Relaxed structures: Nb3Si

In Nb3Si, one Si atom in 8 was replaced by Mg or Cd. All runs used one cell of 32 atoms, in which the atoms and the lattice relaxed.

Mg substituting for Si in Nb3Si (Pm-3n), 1 in 8, relaxed in r2SCAN:
{"group": "Im-3", "cell": {"a": 10.243}, "sites": [["Mg", "2a", 0, 0, 0], ["Nb", "24g", 0, 0.1256, 0.2587], ["Nb", "24g", 0, 0.3743, 0.2489], ["Si", "6b", 0, 0, 0.5], ["Si", "8c", 0.25, 0.25, 0.25]]}

Mg substituting for Si in Nb3Si (Pm-3n), 1 in 8, relaxed in PBEsol:
{"group": "Im-3", "cell": {"a": 10.166}, "sites": [["Mg", "2a", 0, 0, 0], ["Nb", "24g", 0, 0.1257, 0.2583], ["Nb", "24g", 0, 0.3743, 0.2487], ["Si", "6b", 0, 0, 0.5], ["Si", "8c", 0.25, 0.25, 0.25]]}

Mg substituting for Si in Nb3Si (Pm-3n), 1 in 8, relaxed in r2SCAN+D3(BJ)-ATM:
{"group": "Im-3", "cell": {"a": 10.207}, "sites": [["Mg", "2a", 0, 0, 0], ["Nb", "24g", 0, 0.1256, 0.2584], ["Nb", "24g", 0, 0.3743, 0.2489], ["Si", "6b", 0, 0, 0.5], ["Si", "8c", 0.25, 0.25, 0.25]]}

Mg substituting for Si in Nb3Si (Pm-3n), 1 in 8, relaxed in HSE06:
{"group": "Im-3", "cell": {"a": 10.209}, "sites": [["Mg", "2a", 0, 0, 0], ["Nb", "24g", 0, 0.1243, 0.2603], ["Nb", "24g", 0, 0.3746, 0.2485], ["Si", "6b", 0, 0, 0.5], ["Si", "8c", 0.25, 0.25, 0.25]]}

Cd substituting for Si in Nb3Si (Pm-3n), 1 in 8, relaxed in r2SCAN:
{"group": "Im-3", "cell": {"a": 10.25}, "sites": [["Cd", "2a", 0, 0, 0], ["Nb", "24g", 0, 0.1263, 0.2591], ["Nb", "24g", 0, 0.3737, 0.2486], ["Si", "6b", 0, 0, 0.5], ["Si", "8c", 0.25, 0.25, 0.25]]}

Cd substituting for Si in Nb3Si (Pm-3n), 1 in 8, relaxed in PBEsol:
{"group": "Im-3", "cell": {"a": 10.172}, "sites": [["Cd", "2a", 0, 0, 0], ["Nb", "24g", 0, 0.1264, 0.2585], ["Nb", "24g", 0, 0.3737, 0.2485], ["Si", "6b", 0, 0, 0.5], ["Si", "8c", 0.25, 0.25, 0.25]]}

Cd substituting for Si in Nb3Si (Pm-3n), 1 in 8, relaxed in r2SCAN+D3(BJ)-ATM:
{"group": "Im-3", "cell": {"a": 10.215}, "sites": [["Cd", "2a", 0, 0, 0], ["Nb", "24g", 0, 0.1264, 0.2589], ["Nb", "24g", 0, 0.3737, 0.2486], ["Si", "6b", 0, 0, 0.5], ["Si", "8c", 0.25, 0.25, 0.25]]}

Cd substituting for Si in Nb3Si (Pm-3n), 1 in 8, relaxed in HSE06:
{"group": "Im-3", "cell": {"a": 10.219}, "sites": [["Cd", "2a", 0, 0, 0], ["Nb", "24g", 0, 0.1254, 0.2614], ["Nb", "24g", 0, 0.3733, 0.2478], ["Si", "6b", 0, 0, 0.5], ["Si", "8c", 0.25, 0.25, 0.25]]}
